Relaxed structures: MoAs2

Films of MoAs2 with (100) faces were cut to different thicknesses. Each has the bulk's composition, and bare surfaces. The in-plane lattice was held at the bulk's, and all atoms relaxed.

The (100) surface of MoAs2 (C2/m), 4.0 Å film, relaxed in PBEsol (GPAW):
6
Lattice="7.6808 0 0 0 3.2798 0 0 0 15.4037" pbc="T T F"
As 4.861 0 6.626
As 0.473 1.64 6.784
Mo 3.012 1.64 7.19
Mo 6.872 0 8.214
As 1.731 0 8.62
As 5.023 1.64 8.778

The (100) surface of MoAs2 (C2/m), 7.9 Å film, relaxed in PBEsol (GPAW):
12
Lattice="7.6808 0 0 0 3.2798 0 0 0 19.3552" pbc="T T F"
As 4.879 0 6.595
As 0.38 1.64 6.799
Mo 3.019 1.64 7.074
Mo 6.854 0 8.428
As 1.767 0 8.496
As 4.78 1.64 8.923
As 7.307 1.64 10.432
As 2.64 0 10.859
Mo 5.234 0 10.928
Mo 1.388 1.64 12.281
As 4.027 1.64 12.556
As 7.208 0 12.76

The (100) surface of MoAs2 (C2/m), 11.9 Å film, relaxed in PBEsol (GPAW):
18
Lattice="7.6808 0 0 0 3.2798 0 0 0 23.3068" pbc="T T F"
As 4.865 0 6.588
As 0.355 1.64 6.778
Mo 3 1.64 7.081
As 1.747 0 8.48
Mo 6.862 0 8.45
As 4.788 1.64 8.891
As 7.307 1.64 10.421
As 2.588 0 10.821
Mo 5.196 0 10.917
Mo 1.414 1.64 12.39
As 4.022 1.64 12.486
As 6.983 0 12.886
As 1.822 0 14.416
As 4.863 1.64 14.826
Mo 7.428 1.64 14.856
Mo 3.61 0 16.225
As 6.255 0 16.529
As 1.745 1.64 16.719

The (100) surface of MoAs2 (C2/m), 15.8 Å film, relaxed in PBEsol (GPAW):
24
Lattice="7.6808 0 0 0 3.2798 0 0 0 27.2583" pbc="T T F"
As 4.877 0 6.595
As 0.36 1.64 6.777
Mo 3.011 1.64 7.083
As 1.75 0 8.469
Mo 6.868 0 8.457
As 4.793 1.64 8.895
As 7.31 1.64 10.422
As 2.586 0 10.812
Mo 5.189 0 10.923
Mo 1.43 1.64 12.417
As 4.007 1.64 12.474
As 6.992 0 12.86
As 1.822 0 14.398
As 4.807 1.64 14.785
Mo 7.383 1.64 14.841
Mo 3.624 0 16.335
As 6.227 0 16.447
As 1.503 1.64 16.836
As 4.02 1.64 18.363
Mo 1.945 0 18.801
As 7.064 0 18.789
Mo 5.802 1.64 20.176
As 0.772 1.64 20.481
As 3.936 0 20.664
